Relaxed structures: ZrIr2Zn

Biaxial strain was applied to ZrIr2Zn in the (110) plane. Positive strain is tensile. Indices refer to the conventional cell of the ordered crystal (P4/mmm). On the tetragonal axes of the simpler crystal in which Zn and Zr aren't told apart, (110) is of the type {100}. The atoms and the rest of the lattice relaxed, so that the only stress is the imposed one.

ZrIr2Zn (P4/mmm), relaxed in vdW-DF3-opt1 (Quantum ESPRESSO):
{"group": "P4/mmm", "cell": {"a": 4.136, "c": 3.59}, "sites": [["Ir", "2e", 0, 0.5, 0.5], ["Zn", "1c", 0.5, 0.5, 0], ["Zr", "1a", 0, 0, 0]]}

ZrIr2Zn (P4/mmm), relaxed in r2SCAN+SOC (our DFT code):
{"group": "P4/mmm", "cell": {"a": 4.164, "c": 3.578}, "sites": [["Ir", "2e", 0, 0.5, 0.5], ["Zn", "1c", 0.5, 0.5, 0], ["Zr", "1a", 0, 0, 0]]}

ZrIr2Zn (P4/mmm), relaxed in HSE12s (our DFT code):
{"group": "P4/mmm", "cell": {"a": 4.234, "c": 3.432}, "sites": [["Ir", "2e", 0, 0.5, 0.5], ["Zn", "1c", 0.5, 0.5, 0], ["Zr", "1a", 0, 0, 0]]}

ZrIr2Zn (P4/mmm), -1.5% biaxial strain in the (110) plane, relaxed in r2SCAN (our DFT code):
{"group": "Cmmm", "cell": {"a": 5.81, "b": 5.973, "c": 3.511}, "sites": [["Ir", "4f", 0.25, 0.25, 0.5], ["Zn", "2b", 0, 0.5, 0], ["Zr", "2a", 0, 0, 0]]}

ZrIr2Zn (P4/mmm), -1.5% biaxial strain in the (110) plane, relaxed in PBEsol (our DFT code):
{"group": "Cmmm", "cell": {"a": 5.754, "b": 5.915, "c": 3.517}, "sites": [["Ir", "4f", 0.25, 0.25, 0.5], ["Zn", "2b", 0, 0.5, 0], ["Zr", "2a", 0, 0, 0]]}

ZrIr2Zn (P4/mmm), -1.5% biaxial strain in the (110) plane, relaxed in LDA (GPAW):
{"group": "Cmmm", "cell": {"a": 5.698, "b": 5.858, "c": 3.489}, "sites": [["Ir", "4f", 0.25, 0.25, 0.5], ["Zn", "2b", 0, 0.5, 0], ["Zr", "2a", 0, 0, 0]]}

ZrIr2Zn (P4/mmm), -1.5% biaxial strain in the (110) plane, relaxed in vdW-DF3-opt1 (Quantum ESPRESSO):
{"group": "Cmmm", "cell": {"a": 5.761, "b": 5.923, "c": 3.536}, "sites": [["Ir", "4f", 0.25, 0.25, 0.5], ["Zn", "2b", 0, 0.5, 0], ["Zr", "2a", 0, 0, 0]]}

ZrIr2Zn (P4/mmm), -1.5% biaxial strain in the (110) plane, relaxed in r2SCAN+SOC (our DFT code):
{"group": "Cmmm", "cell": {"a": 5.801, "b": 5.963, "c": 3.524}, "sites": [["Ir", "4f", 0.25, 0.25, 0.5], ["Zn", "2b", 0, 0.5, 0], ["Zr", "2a", 0, 0, 0]]}

ZrIr2Zn (P4/mmm), -1.5% biaxial strain in the (110) plane, relaxed in HSE06 (our DFT code):
{"group": "Cmmm", "cell": {"a": 5.888, "b": 6.053, "c": 3.403}, "sites": [["Ir", "4f", 0.25, 0.25, 0.5], ["Zn", "2b", 0, 0.5, 0], ["Zr", "2a", 0, 0, 0]]}

ZrIr2Zn (P4/mmm), -1.5% biaxial strain in the (110) plane, relaxed in HSE12s (our DFT code):
{"group": "Cmmm", "cell": {"a": 5.898, "b": 6.062, "c": 3.38}, "sites": [["Ir", "4f", 0.25, 0.25, 0.5], ["Zn", "2b", 0, 0.5, 0], ["Zr", "2a", 0, 0, 0]]}

ZrIr2Zn (P4/mmm), -0.75% biaxial strain in the (110) plane, relaxed in r2SCAN (our DFT code):
{"group": "Cmmm", "cell": {"a": 5.855, "b": 5.934, "c": 3.538}, "sites": [["Ir", "4f", 0.25, 0.25, 0.5], ["Zn", "2b", 0, 0.5, 0], ["Zr", "2a", 0, 0, 0]]}

ZrIr2Zn (P4/mmm), -0.75% biaxial strain in the (110) plane, relaxed in PBEsol (our DFT code):
{"group": "Cmmm", "cell": {"a": 5.798, "b": 5.877, "c": 3.544}, "sites": [["Ir", "4f", 0.25, 0.25, 0.5], ["Zn", "2b", 0, 0.5, 0], ["Zr", "2a", 0, 0, 0]]}

ZrIr2Zn (P4/mmm), -0.75% biaxial strain in the (110) plane, relaxed in LDA (GPAW):
{"group": "Cmmm", "cell": {"a": 5.742, "b": 5.82, "c": 3.515}, "sites": [["Ir", "4f", 0.25, 0.25, 0.5], ["Zn", "2b", 0, 0.5, 0], ["Zr", "2a", 0, 0, 0]]}

ZrIr2Zn (P4/mmm), -0.75% biaxial strain in the (110) plane, relaxed in vdW-DF3-opt1 (Quantum ESPRESSO):
{"group": "Cmmm", "cell": {"a": 5.805, "b": 5.884, "c": 3.563}, "sites": [["Ir", "4f", 0.25, 0.25, 0.5], ["Zn", "2b", 0, 0.5, 0], ["Zr", "2a", 0, 0, 0]]}

ZrIr2Zn (P4/mmm), -0.75% biaxial strain in the (110) plane, relaxed in r2SCAN+SOC (our DFT code):
{"group": "Cmmm", "cell": {"a": 5.845, "b": 5.924, "c": 3.551}, "sites": [["Ir", "4f", 0.25, 0.25, 0.5], ["Zn", "2b", 0, 0.5, 0], ["Zr", "2a", 0, 0, 0]]}

ZrIr2Zn (P4/mmm), -0.75% biaxial strain in the (110) plane, relaxed in HSE06 (our DFT code):
{"group": "Cmmm", "cell": {"a": 5.933, "b": 6.014, "c": 3.429}, "sites": [["Ir", "4f", 0.25, 0.25, 0.5], ["Zn", "2b", 0, 0.5, 0], ["Zr", "2a", 0, 0, 0]]}

ZrIr2Zn (P4/mmm), -0.75% biaxial strain in the (110) plane, relaxed in HSE12s (our DFT code):
{"group": "Cmmm", "cell": {"a": 5.943, "b": 6.023, "c": 3.406}, "sites": [["Ir", "4f", 0.25, 0.25, 0.5], ["Zn", "2b", 0, 0.5, 0], ["Zr", "2a", 0, 0, 0]]}

ZrIr2Zn (P4/mmm), +0.75% biaxial strain in the (110) plane, relaxed in r2SCAN (our DFT code):
{"group": "Cmmm", "cell": {"a": 5.866, "b": 5.943, "c": 3.592}, "sites": [["Ir", "4f", 0.25, 0.25, 0.5], ["Zn", "2b", 0, 0.5, 0], ["Zr", "2a", 0, 0, 0]]}

ZrIr2Zn (P4/mmm), +0.75% biaxial strain in the (110) plane, relaxed in PBEsol (our DFT code):
{"group": "Cmmm", "cell": {"a": 5.81, "b": 5.886, "c": 3.598}, "sites": [["Ir", "4f", 0.25, 0.25, 0.5], ["Zn", "2b", 0, 0.5, 0], ["Zr", "2a", 0, 0, 0]]}

ZrIr2Zn (P4/mmm), +0.75% biaxial strain in the (110) plane, relaxed in LDA (GPAW):
{"group": "Cmmm", "cell": {"a": 5.753, "b": 5.828, "c": 3.568}, "sites": [["Ir", "4f", 0.25, 0.25, 0.5], ["Zn", "2b", 0, 0.5, 0], ["Zr", "2a", 0, 0, 0]]}

ZrIr2Zn (P4/mmm), +0.75% biaxial strain in the (110) plane, relaxed in vdW-DF3-opt1 (Quantum ESPRESSO):
{"group": "Cmmm", "cell": {"a": 5.817, "b": 5.893, "c": 3.616}, "sites": [["Ir", "4f", 0.25, 0.25, 0.5], ["Zn", "2b", 0, 0.5, 0], ["Zr", "2a", 0, 0, 0]]}

ZrIr2Zn (P4/mmm), +0.75% biaxial strain in the (110) plane, relaxed in r2SCAN+SOC (our DFT code):
{"group": "Cmmm", "cell": {"a": 5.856, "b": 5.933, "c": 3.605}, "sites": [["Ir", "4f", 0.25, 0.25, 0.5], ["Zn", "2b", 0, 0.5, 0], ["Zr", "2a", 0, 0, 0]]}

ZrIr2Zn (P4/mmm), +0.75% biaxial strain in the (110) plane, relaxed in HSE06 (our DFT code):
{"group": "Cmmm", "cell": {"a": 5.943, "b": 6.022, "c": 3.481}, "sites": [["Ir", "4f", 0.25, 0.25, 0.5], ["Zn", "2b", 0, 0.5, 0], ["Zr", "2a", 0, 0, 0]]}

ZrIr2Zn (P4/mmm), +0.75% biaxial strain in the (110) plane, relaxed in HSE12s (our DFT code):
{"group": "Cmmm", "cell": {"a": 5.953, "b": 6.032, "c": 3.458}, "sites": [["Ir", "4f", 0.25, 0.25, 0.5], ["Zn", "2b", 0, 0.5, 0], ["Zr", "2a", 0, 0, 0]]}

ZrIr2Zn (P4/mmm), +1.5% biaxial strain in the (110) plane, relaxed in r2SCAN (our DFT code):
{"group": "Cmmm", "cell": {"a": 5.836, "b": 5.987, "c": 3.618}, "sites": [["Ir", "4f", 0.25, 0.25, 0.5], ["Zn", "2b", 0, 0.5, 0], ["Zr", "2a", 0, 0, 0]]}

ZrIr2Zn (P4/mmm), +1.5% biaxial strain in the (110) plane, relaxed in PBEsol (our DFT code):
{"group": "Cmmm", "cell": {"a": 5.78, "b": 5.929, "c": 3.625}, "sites": [["Ir", "4f", 0.25, 0.25, 0.5], ["Zn", "2b", 0, 0.5, 0], ["Zr", "2a", 0, 0, 0]]}

ZrIr2Zn (P4/mmm), +1.5% biaxial strain in the (110) plane, relaxed in LDA (GPAW):
{"group": "Cmmm", "cell": {"a": 5.723, "b": 5.872, "c": 3.595}, "sites": [["Ir", "4f", 0.25, 0.25, 0.5], ["Zn", "2b", 0, 0.5, 0], ["Zr", "2a", 0, 0, 0]]}

ZrIr2Zn (P4/mmm), +1.5% biaxial strain in the (110) plane, relaxed in vdW-DF3-opt1 (Quantum ESPRESSO):
{"group": "Cmmm", "cell": {"a": 5.787, "b": 5.937, "c": 3.643}, "sites": [["Ir", "4f", 0.25, 0.25, 0.5], ["Zn", "2b", 0, 0.5, 0], ["Zr", "2a", 0, 0, 0]]}

ZrIr2Zn (P4/mmm), +1.5% biaxial strain in the (110) plane, relaxed in r2SCAN+SOC (our DFT code):
{"group": "Cmmm", "cell": {"a": 5.826, "b": 5.977, "c": 3.632}, "sites": [["Ir", "4f", 0.25, 0.25, 0.5], ["Zn", "2b", 0, 0.5, 0], ["Zr", "2a", 0, 0, 0]]}

ZrIr2Zn (P4/mmm), +1.5% biaxial strain in the (110) plane, relaxed in HSE06 (our DFT code):
{"group": "Cmmm", "cell": {"a": 5.91, "b": 6.067, "c": 3.507}, "sites": [["Ir", "4f", 0.25, 0.25, 0.5], ["Zn", "2b", 0, 0.5, 0], ["Zr", "2a", 0, 0, 0]]}

ZrIr2Zn (P4/mmm), +1.5% biaxial strain in the (110) plane, relaxed in HSE12s (our DFT code):
{"group": "Cmmm", "cell": {"a": 5.92, "b": 6.077, "c": 3.483}, "sites": [["Ir", "4f", 0.25, 0.25, 0.5], ["Zn", "2b", 0, 0.5, 0], ["Zr", "2a", 0, 0, 0]]}

ZrIr2Zn (P4/mmm), +1.5% biaxial strain in the (110) plane, other dimensions held, relaxed in r2SCAN (our DFT code):
{"group": "Cmmm", "cell": {"a": 5.899, "b": 5.987, "c": 3.618}, "sites": [["Ir", "4f", 0.25, 0.25, 0.5], ["Zn", "2b", 0, 0.5, 0], ["Zr", "2a", 0, 0, 0]]}

ZrIr2Zn (P4/mmm), +1.5% biaxial strain in the (110) plane, other dimensions held, relaxed in PBEsol (our DFT code):
{"group": "Cmmm", "cell": {"a": 5.842, "b": 5.929, "c": 3.625}, "sites": [["Ir", "4f", 0.25, 0.25, 0.5], ["Zn", "2b", 0, 0.5, 0], ["Zr", "2a", 0, 0, 0]]}

ZrIr2Zn (P4/mmm), +1.5% biaxial strain in the (110) plane, other dimensions held, relaxed in LDA (GPAW):
{"group": "Cmmm", "cell": {"a": 5.785, "b": 5.872, "c": 3.595}, "sites": [["Ir", "4f", 0.25, 0.25, 0.5], ["Zn", "2b", 0, 0.5, 0], ["Zr", "2a", 0, 0, 0]]}

ZrIr2Zn (P4/mmm), +1.5% biaxial strain in the (110) plane, other dimensions held, relaxed in vdW-DF3-opt1 (Quantum ESPRESSO):
{"group": "Cmmm", "cell": {"a": 5.849, "b": 5.937, "c": 3.643}, "sites": [["Ir", "4f", 0.25, 0.25, 0.5], ["Zn", "2b", 0, 0.5, 0], ["Zr", "2a", 0, 0, 0]]}

ZrIr2Zn (P4/mmm), +1.5% biaxial strain in the (110) plane, other dimensions held, relaxed in r2SCAN+SOC (our DFT code):
{"group": "Cmmm", "cell": {"a": 5.889, "b": 5.977, "c": 3.632}, "sites": [["Ir", "4f", 0.25, 0.25, 0.5], ["Zn", "2b", 0, 0.5, 0], ["Zr", "2a", 0, 0, 0]]}

ZrIr2Zn (P4/mmm), +1.5% biaxial strain in the (110) plane, other dimensions held, relaxed in HSE06 (our DFT code):
{"group": "Cmmm", "cell": {"a": 5.977, "b": 6.067, "c": 3.507}, "sites": [["Ir", "4f", 0.25, 0.25, 0.5], ["Zn", "2b", 0, 0.5, 0], ["Zr", "2a", 0, 0, 0]]}

ZrIr2Zn (P4/mmm), +1.5% biaxial strain in the (110) plane, other dimensions held, relaxed in HSE12s (our DFT code):
{"group": "Cmmm", "cell": {"a": 5.987, "b": 6.077, "c": 3.483}, "sites": [["Ir", "4f", 0.25, 0.25, 0.5], ["Zn", "2b", 0, 0.5, 0], ["Zr", "2a", 0, 0, 0]]}
